Crystal record: TaVSi4 (P6222)

This crystal was built from TaVSi4 (P2) by rearranging the V and Ta atoms into a pattern of space group P6222.

Method
LDA: plane-wave DFT, gave the structure
PET-OMat-S: machine-learned potential, relaxed for itself
r2SCAN: meta-GGA DFT, relaxed for itself

Computing times, on virtual CPUs of a shared Intel Xeon (Granite Rapids) server
Method | k-points | One run
LDA | 8×3×8 | 2.2 min on 1 CPU
r2SCAN | 8×3×8 | 61 s on 1 CPU
PET-OMat-S | n/a | under 1 s on 1 CPU
One run is the wall time to compute the 18-atom cell from scratch, at fixed geometry with those k-points, plus any analysis of its bands, orbitals and charges, which differs between methods.

The density of states is a broadened average over interpolated bands, and can be 20% or more from the value at the Fermi level itself. The k-mesh alone can make changes of about 3% in the density of states, so its trend here is hardly resolved.

Structure
The crystal is hexagonal (P6222). Its primitive cell in POSCAR format:
TaVSi4
1.0
0 -2.2898 4.0222
12.8199 0 0
0 4.6283 -0.0281
Si V Ta
12 3 3
Direct
0.8392 0.078 0.1506
0.8314 0.578 0.1584
0.3261 0.2447 0.1584
0.3105 0.7447 0.1506
0.8392 0.4114 0.6793
0.8314 0.9114 0.6637
0.1534 0.078 0.8364
0.1612 0.578 0.8286
0.6664 0.2447 0.8286
0.6821 0.7447 0.8364
0.1534 0.4114 0.3077
0.1612 0.9114 0.3233
0.9963 0.7447 0.4935
0.4963 0.4114 0.9935
0.4963 0.078 0.4935
0.4963 0.9114 0.9935
0.4963 0.578 0.4935
0.9963 0.2447 0.4935

Properties
Property | Method and value
Formation energy (eV/atom) | LDA gives −0.542, PET-OMat-S gives −0.450, r2SCAN gives −0.429
Volume per atom (Å³) | LDA gives 13.21, PET-OMat-S gives 13.84, r2SCAN gives 13.56
Bulk modulus (GPa) | PET-OMat-S gives 178
Density of states within 0.4 eV of E_F (states/eV per atom) | LDA gives 0.39, r2SCAN gives 0.37

It has no band gap in LDA, and the states at the Fermi level are mainly V d and Ta d.

Stability
At 0 K, PET-OMat-S finds no imaginary vibration in a supercell of 72 atoms. In LDA another ordering, of space group C222, lies 10 meV/atom lower.